Computed properties of Mg2CdHgS3Se (Pm)

This crystal was modelled from Cd3HgS3Se (Pm; itself made from CdS by substitution) by replacing 66.7% of the Cd by Zn in an ordered pattern, then replacing Zn by Mg.

How was it computed?
HSE06: hybrid DFT (our DFT code), gave the structure
r2SCAN: meta-GGA DFT (our DFT code), relaxed for itself
MACE-MPA-0: machine-learned potential, relaxed for itself

Computing times, on virtual CPUs of a shared AMD EPYC server
Method | k-points | One run
HSE06 (our DFT code) | 3×4×3 | 1.7 min on 1 CPU
r2SCAN (our DFT code) | 4×6×4 | 75 s on 1 CPU
r2SCAN (our DFT code, second run) | 4×6×4 | 57 s on 1 CPU
SCAN0 (VASP) | 2×4×2 | not given
MACE-MPA-0 | n/a | under 1 s on 1 CPU
One run is the wall time to compute the 8-atom cell from scratch, at fixed geometry with those k-points, plus any analysis of its bands, orbitals and charges, which differs between methods. Semilocal runs correct the energies, forces and stresses of HSE06 (our DFT code) for a coarse k-mesh, and a single run's time leaves them out.

Spin-orbit coupling is left out of the properties listed below, though the crystal holds Hg. The formation energy's elemental references include the S8 molecule. The HSE06 k-mesh is coarse, which can put its gap about 0.05 eV off.

Where are the atoms?
data_Mg2CdHgS3Se
_symmetry_space_group_name_H-M 'Pm'
_symmetry_Int_Tables_number 6
_cell_length_a 6.74
_cell_length_b 4.149
_cell_length_c 7.152
_cell_angle_alpha 90
_cell_angle_beta 90.12
_cell_angle_gamma 90
loop_
_atom_site_label
_atom_site_fract_x
_atom_site_fract_y
_atom_site_fract_z
S1 0.6289 0.5 0.1613
S2 0.1146 0 0.3226
S3 0.6129 0 0.6691
Se1 0.1356 0.5 0.846
Mg1 0.5186 0.5 0.8325
Mg2 0.9926 0.5 0.1786
Cd1 0.4947 0 0.3285
Hg1 0.9941 0 0.6614

What does the calculation predict?
Property | Method and value
Band gap (eV) | HSE06 gives 2.09, r2SCAN gives 1.61
Formation energy (eV/atom) | HSE06 gives −1.027, r2SCAN gives −1.066, MACE-MPA-0 gives −0.887
Volume per atom (Å³) | HSE06 gives 25.00, r2SCAN gives 24.97, MACE-MPA-0 gives 25.85
Bulk modulus (GPa) | MACE-MPA-0 gives 49

In HSE06 the gap is direct. SCAN0 typically makes a semiconductor's gap 0.7 eV too wide. The hybrid SCAN0 in the program VASP disagrees on the band gap, giving 2.93 eV.

What is known of its stability?
At 0 K, HSE06 finds no imaginary vibration at the zone centre.